Relaxed structures: TaNb8

In TaNb8, a fraction x of the Ta atoms was replaced by Ti. Every composition used one cell of 18 atoms with 2 of these sites, and the atoms and the lattice relaxed.

TaNb8 (Immm), relaxed in PBEsol (VASP):
{"group": "Immm", "cell": {"a": 3.27, "b": 9.801, "c": 9.817}, "sites": [["Nb", "4g", 0, 0.3327, 0], ["Nb", "4i", 0, 0, 0.3328], ["Nb", "8l", 0, 0.3328, 0.3328], ["Ta", "2a", 0, 0, 0]]}

TiNb8 (C2/m), relaxed in PBEsol (VASP):
{"group": "C2/m", "cell": {"a": 10.304, "b": 9.784, "c": 3.263, "beta": 108.44}, "sites": [["Nb", "4g", 0, 0.3311, 0], ["Nb", "4i", 0.1689, 0.5, 0.6691], ["Nb", "8j", 0.1674, 0.1674, 0.6674], ["Ti", "2a", 0, 0, 0]]}
